Computed properties of K2Li2SnSe4 (C2/m)

This crystal was derived from K2Li2HfSe4 (C2/m) by replacing Hf by Sn.

We optimised the atoms and lattice with plane-wave HSE06 in our DFT code, keeping the symmetry. For comparison we relaxed it with r2SCAN (our DFT code) and the machine-learned potential PET-OMat-S.

Computing times, on virtual CPUs of a shared Intel Xeon server
Method | k-points | One run
HSE06 (our DFT code) | 4×2×4 | 1.8 min on 1 CPU
r2SCAN (our DFT code) | 6×3×6 | 77 s on 1 CPU
r2SCAN+D3(BJ)-ATM (our DFT code) | 6×3×6 | 85 s on 1 CPU
HSE12 (our DFT code) | 4×2×4 | 2.6 min on 1 CPU
PET-OMat-S | n/a | under 1 s on 1 CPU
One run is the wall time to compute the 9-atom cell from scratch, at fixed geometry with those k-points, plus any analysis of its bands, orbitals and charges, which differs between methods. Semilocal runs correct the energies, forces and stresses of HSE06 (our DFT code) and HSE12 (our DFT code) for a coarse k-mesh, and a single run's time leaves them out.

The HSE06 k-mesh is coarse, which can put its gap about 0.05 eV off.

Property | Method and value
Band gap (eV) | HSE06 gives 1.16, r2SCAN gives 0.69
Formation energy (eV/atom) | HSE06 gives −1.057, r2SCAN gives −1.127, PET-OMat-S gives −0.971
Volume per atom (Å³) | HSE06 gives 24.90, r2SCAN gives 24.85, PET-OMat-S gives 25.72
Bulk modulus (GPa) | PET-OMat-S gives 26
Harmonic-mean electron mass (m_e) | r2SCAN gives 0.223
Shear modulus (GPa) | PET-OMat-S gives 15

In HSE06 the gap is direct. Local-orbital rev-vdW-DF2 in the program CP2K disagrees on the band gap, giving 0.16 eV. WC in the program GPAW disagrees on the band gap, giving 0.30 eV.

At 0 K, HSE06 finds no imaginary vibration at the zone centre.

The crystal is monoclinic (C2/m). Its primitive cell in extended XYZ format, in Å:
9
Lattice="0 4.0978 0 -2.745 0 7.3252 7.4986 -2.0489 -0.0856" pbc="T T T"
Li 4.714 0 0.011
Li 0.04 2.049 7.228
K 0.563 0 4.027
K 4.191 2.049 3.213
Se 2.397 0 1.242
Se 2.357 2.049 5.997
Se 6.632 0 1.596
Se -1.879 2.049 5.643
Sn 0 0 0

Sn has 6 Se at 2.70 to 2.79 Å.